Relaxed structures: In3Ga2AsSb4

In In3Ga2AsSb4, one In atom in 9 (next to 1 As and 3 Sb) was replaced by Mg, Si or Pb. All runs used one cell of 30 atoms, in which the atoms and the lattice relaxed.

In3Ga2AsSb4 (P1), relaxed in r2SCAN:
30
Lattice="-1.731 -4.4475 6.0771 1.7268 -8.8841 -6.0703 9.8242 2.222 6.0393" pbc="T T T"
Ga 2.946 -6.666 -2.486
In 7.253 -6.663 -1.072
Sb 2.665 -8.886 -1.021
Sb 2.666 -4.442 -1.023
In 0.02 -8.889 -0.043
In 0.021 -4.445 -0.045
As 6.945 -8.885 0.399
As 6.946 -4.441 0.396
In 4.415 -8.887 1.213
In 4.416 -4.443 1.211
Sb 11.029 -4.441 1.547
Ga 8.471 -8.887 2.341
Ga 8.472 -4.443 2.339
Sb 3.751 -11.108 2.797
Sb 3.752 -6.664 2.795
Sb 3.754 -2.22 2.793
Ga 1.217 -6.669 3.589
Ga 1.218 -2.225 3.587
Sb 8.084 -6.665 3.786
Sb 8.085 -2.221 3.784
In 5.524 -6.667 5.003
In 5.525 -2.223 5.001
Sb 0.937 -4.446 5.052
In -1.708 -4.448 6.029
As 5.217 -4.444 6.471
In 2.686 -4.446 7.286
Sb 9.299 -4.444 7.622
Sb 9.301 0 7.62
Ga 6.743 -4.447 8.413
Sb 6.356 -2.224 9.859

In3Ga2AsSb4 (P1), relaxed in PBEsol:
30
Lattice="-1.7263 -4.4229 6.0587 1.7192 -8.8313 -6.05 9.7953 2.2103 6.0208" pbc="T T T"
Ga 2.934 -6.626 -2.48
In 7.227 -6.623 -1.068
Sb 2.658 -8.833 -1.011
Sb 2.66 -4.415 -1.014
In 0.023 -4.42 -0.05
In 0.021 -8.838 -0.047
As 6.922 -8.831 0.398
As 6.924 -4.413 0.395
In 4.404 -8.835 1.209
In 4.406 -4.417 1.207
Sb 10.992 -4.413 1.545
Ga 8.444 -8.835 2.337
Ga 8.446 -4.416 2.334
Sb 3.736 -11.043 2.792
Sb 3.739 -6.625 2.79
Sb 3.741 -2.207 2.787
Ga 1.21 -6.631 3.575
Ga 1.212 -2.213 3.572
Sb 8.056 -6.624 3.78
Sb 8.058 -2.206 3.777
In 5.503 -6.627 4.987
Sb 0.936 -4.42 5.042
In 5.505 -2.209 4.985
In -1.701 -4.425 6.006
As 5.2 -4.417 6.451
In 2.682 -4.422 7.262
Sb 9.268 -4.418 7.6
Sb 9.27 0 7.598
Ga 6.722 -4.421 8.389
Sb 6.334 -2.211 9.833

In3Ga2AsSb4 (P1), relaxed in r2SCAN+rVV10:
30
Lattice="-1.7224 -4.4259 6.0432 1.7185 -8.8416 -6.0369 9.7715 2.2113 6.0045" pbc="T T T"
Ga 2.927 -6.633 -2.472
In 7.213 -6.631 -1.067
Sb 2.654 -8.843 -1.015
Sb 2.656 -4.421 -1.017
In 0.022 -8.846 -0.043
In 0.023 -4.424 -0.045
As 6.912 -8.842 0.394
As 6.913 -4.419 0.392
In 4.395 -8.844 1.207
In 4.397 -4.422 1.205
Sb 10.968 -4.42 1.536
Ga 8.426 -8.844 2.329
Ga 8.428 -4.422 2.327
Sb 3.728 -11.055 2.78
Sb 3.729 -6.632 2.778
Sb 3.731 -2.21 2.775
Ga 1.206 -6.637 3.569
Ga 1.207 -2.214 3.567
Sb 8.039 -6.633 3.763
Sb 8.041 -2.21 3.761
In 5.492 -6.634 4.974
Sb 0.935 -4.424 5.024
In 5.493 -2.212 4.972
In -1.698 -4.427 5.996
As 5.192 -4.423 6.433
In 2.676 -4.425 7.246
Sb 9.247 -4.423 7.577
Sb 9.248 -0.001 7.575
Ga 6.707 -4.425 8.368
Sb 6.32 -2.213 9.802

Mg substituting for In (next to 1 As and 3 Sb) in In3Ga2AsSb4 (P1), 1 in 9, relaxed in r2SCAN:
30
Lattice="-1.7402 -4.4139 6.0923 1.7441 -8.8056 -6.075 9.8209 2.1925 6.0293" pbc="T T T"
Ga 2.959 -6.661 -2.486
In 7.243 -6.646 -1.101
Sb 2.69 -8.813 -0.967
Sb 2.673 -4.418 -1.02
In 0.04 -8.818 -0.074
In 0.033 -4.419 -0.054
As 6.966 -8.811 0.406
As 6.936 -4.417 0.384
Mg 4.495 -8.826 1.172
In 4.409 -4.449 1.233
Sb 11.029 -4.399 1.541
Ga 8.505 -8.815 2.303
Ga 8.472 -4.427 2.314
Sb 3.733 -10.941 2.804
Sb 3.737 -6.687 2.784
Sb 3.756 -2.205 2.803
Ga 1.237 -6.606 3.61
Ga 1.218 -2.177 3.598
Sb 8.058 -6.621 3.788
Sb 8.087 -2.217 3.774
In 5.475 -6.613 4.991
In 5.537 -2.187 5.009
Sb 0.932 -4.392 5.078
In -1.716 -4.405 6.027
As 5.198 -4.404 6.483
In 2.669 -4.374 7.332
Sb 9.299 -4.427 7.637
Sb 9.317 -0.009 7.617
Ga 6.74 -4.417 8.411
Sb 6.336 -2.2 9.86

Mg substituting for In (next to 1 As and 3 Sb) in In3Ga2AsSb4 (P1), 1 in 9, relaxed in PBEsol:
30
Lattice="-1.7343 -4.3887 6.0576 1.7332 -8.7619 -6.0466 9.7795 2.1876 5.9981" pbc="T T T"
Ga 2.935 -6.625 -2.473
In 7.21 -6.601 -1.107
Sb 2.674 -8.77 -0.958
Sb 2.663 -4.397 -1.011
In 0.033 -8.771 -0.077
In 0.033 -4.399 -0.055
As 6.949 -8.761 0.389
As 6.9 -4.393 0.378
Mg 4.491 -8.777 1.155
In 4.389 -4.428 1.232
Sb 10.976 -4.373 1.529
Ga 8.475 -8.76 2.289
Ga 8.432 -4.402 2.302
Sb 3.704 -10.874 2.782
Sb 3.712 -6.661 2.764
Sb 3.741 -2.191 2.785
Ga 1.222 -6.57 3.591
Ga 1.212 -2.161 3.578
Sb 8.013 -6.584 3.769
Sb 8.054 -2.203 3.754
In 5.439 -6.573 4.96
In 5.516 -2.174 4.974
Sb 0.932 -4.365 5.052
In -1.705 -4.376 5.989
As 5.171 -4.375 6.443
In 2.657 -4.342 7.297
Sb 9.253 -4.399 7.594
Sb 9.282 -0.002 7.572
Ga 6.707 -4.386 8.366
Sb 6.309 -2.179 9.805

Mg substituting for In (next to 1 As and 3 Sb) in In3Ga2AsSb4 (P1), 1 in 9, relaxed in r2SCAN+rVV10:
30
Lattice="-1.7333 -4.3913 6.0646 1.7373 -8.7576 -6.0454 9.7757 2.1798 5.999" pbc="T T T"
Ga 2.941 -6.626 -2.475
In 7.208 -6.609 -1.099
Sb 2.681 -8.766 -0.958
Sb 2.664 -4.394 -1.014
In 0.04 -8.77 -0.073
In 0.035 -4.397 -0.054
As 6.941 -8.763 0.403
As 6.906 -4.394 0.381
Mg 4.484 -8.78 1.164
In 4.393 -4.427 1.228
Sb 10.976 -4.375 1.532
Ga 8.47 -8.767 2.294
Ga 8.433 -4.406 2.303
Sb 3.71 -10.878 2.79
Sb 3.714 -6.656 2.769
Sb 3.738 -2.193 2.789
Ga 1.226 -6.572 3.594
Ga 1.211 -2.166 3.581
Sb 8.017 -6.586 3.772
Sb 8.049 -2.207 3.756
In 5.444 -6.579 4.967
In 5.511 -2.178 4.983
Sb 0.931 -4.368 5.056
In -1.706 -4.382 5.997
As 5.175 -4.381 6.452
In 2.66 -4.35 7.3
Sb 9.252 -4.405 7.601
Sb 9.274 -0.01 7.58
Ga 6.707 -4.395 8.374
Sb 6.305 -2.189 9.813

Si substituting for In (next to 1 As and 3 Sb) in In3Ga2AsSb4 (P1), 1 in 9, relaxed in r2SCAN:
30
Lattice="-1.7307 -4.4075 6.0429 1.725 -8.8172 -6.0461 9.8855 2.2098 6.0288" pbc="T T T"
Ga 3.009 -6.569 -2.467
In 7.258 -6.577 -1.073
Sb 2.664 -4.391 -0.996
Sb 2.781 -8.799 -0.915
In 0.07 -8.833 -0.019
In 0.013 -4.375 -0.023
As 6.997 -4.396 0.428
As 6.777 -8.789 0.453
Si 4.429 -8.81 1.176
In 4.46 -4.424 1.188
Sb 11.116 -4.433 1.59
Ga 8.447 -8.813 2.34
Ga 8.541 -4.392 2.364
Sb 3.813 -10.886 2.677
Sb 3.812 -6.748 2.682
Sb 3.776 -2.197 2.777
Ga 1.244 -6.65 3.516
Ga 1.249 -2.199 3.593
Sb 8.171 -6.61 3.809
Sb 8.109 -2.183 3.822
In 5.589 -6.643 4.941
Sb 0.968 -4.439 5.003
In 5.516 -2.184 4.997
In -1.693 -4.431 5.973
As 5.247 -4.43 6.419
In 2.725 -4.388 7.214
Sb 9.341 -4.405 7.595
Sb 9.322 0.03 7.652
Ga 6.775 -4.422 8.367
Sb 6.375 -2.224 9.835

Si substituting for In (next to 1 As and 3 Sb) in In3Ga2AsSb4 (P1), 1 in 9, relaxed in PBEsol:
30
Lattice="-1.7254 -4.3893 6.0126 1.7164 -8.7743 -6.0121 9.8438 2.2005 5.9951" pbc="T T T"
Ga 2.995 -6.538 -2.45
In 7.225 -6.542 -1.07
Sb 2.654 -4.368 -0.983
Sb 2.771 -8.757 -0.906
In 0.077 -8.796 -0.01
In 0.016 -4.353 -0.019
As 6.748 -8.742 0.443
As 6.968 -4.373 0.427
Si 4.409 -8.771 1.172
In 4.444 -4.404 1.187
Sb 11.067 -4.417 1.581
Ga 8.403 -8.77 2.328
Ga 8.506 -4.368 2.359
Sb 3.793 -10.836 2.665
Sb 3.792 -6.717 2.669
Sb 3.753 -2.185 2.761
Ga 1.235 -6.621 3.498
Ga 1.235 -2.189 3.575
Sb 8.142 -6.578 3.796
Sb 8.073 -2.169 3.808
In 5.565 -6.616 4.909
Sb 0.966 -4.42 4.981
In 5.487 -2.172 4.967
In -1.685 -4.415 5.938
As 5.223 -4.412 6.376
In 2.716 -4.37 7.179
Sb 9.296 -4.384 7.553
Sb 9.273 0.034 7.61
Ga 6.742 -4.405 8.322
Sb 6.345 -2.215 9.781

Si substituting for In (next to 1 As and 3 Sb) in In3Ga2AsSb4 (P1), 1 in 9, relaxed in r2SCAN+rVV10:
30
Lattice="-1.7252 -4.3872 6.0132 1.7177 -8.7723 -6.0138 9.8399 2.1992 5.9947" pbc="T T T"
Ga 2.993 -6.538 -2.451
In 7.225 -6.545 -1.069
Sb 2.656 -4.368 -0.988
Sb 2.767 -8.756 -0.909
In 0.07 -8.793 -0.019
In 0.018 -4.352 -0.021
As 6.749 -8.742 0.448
As 6.969 -4.373 0.425
Si 4.408 -8.769 1.171
In 4.445 -4.402 1.186
Sb 11.063 -4.413 1.581
Ga 8.407 -8.768 2.325
Ga 8.503 -4.369 2.354
Sb 3.79 -10.834 2.666
Sb 3.787 -6.715 2.668
Sb 3.756 -2.185 2.764
Ga 1.233 -6.617 3.497
Ga 1.238 -2.187 3.575
Sb 8.131 -6.577 3.788
Sb 8.072 -2.17 3.803
In 5.558 -6.611 4.912
Sb 0.966 -4.417 4.978
In 5.491 -2.171 4.971
In -1.685 -4.41 5.94
As 5.223 -4.408 6.382
In 2.714 -4.368 7.179
Sb 9.293 -4.384 7.552
Sb 9.274 0.033 7.61
Ga 6.741 -4.403 8.322
Sb 6.342 -2.213 9.78

Pb substituting for In (next to 1 As and 3 Sb) in In3Ga2AsSb4 (P1), 1 in 9, relaxed in r2SCAN:
30
Lattice="-1.7489 -4.4522 6.1035 1.7417 -8.886 -6.0921 9.9368 2.2232 6.0677" pbc="T T T"
Ga 2.937 -6.648 -2.496
Sb 2.578 -8.897 -1.079
In 7.377 -6.642 -1.072
Sb 2.68 -4.439 -1.008
In 0.017 -4.449 -0.048
As 7.165 -8.886 0.386
As 7.012 -4.439 0.411
Pb 4.473 -8.909 1.206
In 4.465 -4.438 1.216
Sb 11.135 -4.449 1.554
Ga 8.566 -4.447 2.345
Ga 8.633 -8.887 2.365
Sb 3.825 -2.213 2.823
Sb 3.757 -11.202 2.896
Sb 3.744 -6.609 2.868
Ga 1.186 -6.67 3.616
Ga 1.265 -2.236 3.583
Sb 8.138 -6.667 3.792
Sb 8.198 -2.227 3.798
In 5.578 -6.671 5.034
In 5.636 -2.239 5.012
Sb 0.941 -4.435 5.082
In 9.879 -6.675 6.019
In -1.72 -4.451 6.046
As 5.278 -4.442 6.51
In 2.728 -4.461 7.3
Sb 9.388 -4.443 7.66
Sb 9.449 0.002 7.655
Ga 6.82 -4.448 8.452
Sb 6.448 -2.216 9.898

Pb substituting for In (next to 1 As and 3 Sb) in In3Ga2AsSb4 (P1), 1 in 9, relaxed in PBEsol:
30
Lattice="-1.7393 -4.4305 6.072 1.7305 -8.8419 -6.0605 9.8959 2.2134 6.041" pbc="T T T"
Ga 2.921 -6.61 -2.482
Sb 2.576 -8.852 -1.069
In 7.338 -6.607 -1.066
Sb 2.672 -4.415 -0.996
In 0.018 -4.425 -0.047
As 7.116 -8.84 0.387
As 6.983 -4.415 0.41
Pb 4.449 -8.864 1.209
In 4.452 -4.413 1.21
Sb 11.087 -4.429 1.55
Ga 8.531 -4.422 2.34
Ga 8.586 -8.842 2.362
Sb 3.808 -2.2 2.809
Sb 3.741 -11.153 2.879
Sb 3.729 -6.571 2.854
Ga 1.177 -6.641 3.594
Ga 1.258 -2.228 3.562
Sb 8.109 -6.631 3.781
Sb 8.162 -2.213 3.788
In 5.558 -6.638 5.006
In 5.607 -2.225 4.987
Sb 0.942 -4.417 5.056
In 9.847 -6.642 5.996
In -1.707 -4.432 6.013
As 5.259 -4.42 6.473
In 2.724 -4.443 7.256
Sb 9.347 -4.42 7.622
Sb 9.401 0.004 7.621
Ga 6.792 -4.427 8.413
Sb 6.421 -2.208 9.855

Pb substituting for In (next to 1 As and 3 Sb) in In3Ga2AsSb4 (P1), 1 in 9, relaxed in r2SCAN+rVV10:
30
Lattice="-1.7414 -4.4291 6.0723 1.7338 -8.8391 -6.0604 9.8913 2.2116 6.0358" pbc="T T T"
Ga 2.92 -6.611 -2.482
Sb 2.566 -8.85 -1.07
In 7.34 -6.605 -1.068
Sb 2.671 -4.414 -1
In 0.019 -4.425 -0.047
As 7.139 -8.838 0.382
As 6.981 -4.415 0.409
Pb 4.461 -8.864 1.197
In 4.448 -4.416 1.211
Sb 11.082 -4.427 1.547
Ga 8.528 -4.424 2.334
Ga 8.596 -8.839 2.355
Sb 3.806 -2.201 2.81
Sb 3.735 -11.143 2.881
Sb 3.721 -6.579 2.85
Ga 1.176 -6.636 3.596
Ga 1.259 -2.223 3.566
Sb 8.096 -6.632 3.771
Sb 8.16 -2.215 3.778
In 5.548 -6.636 5.006
In 5.61 -2.227 4.986
Sb 0.939 -4.412 5.056
In 9.833 -6.641 5.987
In -1.71 -4.428 6.013
As 5.255 -4.419 6.476
In 2.719 -4.438 7.261
Sb 9.341 -4.42 7.62
Sb 9.405 0.003 7.617
Ga 6.787 -4.425 8.409
Sb 6.415 -2.204 9.846
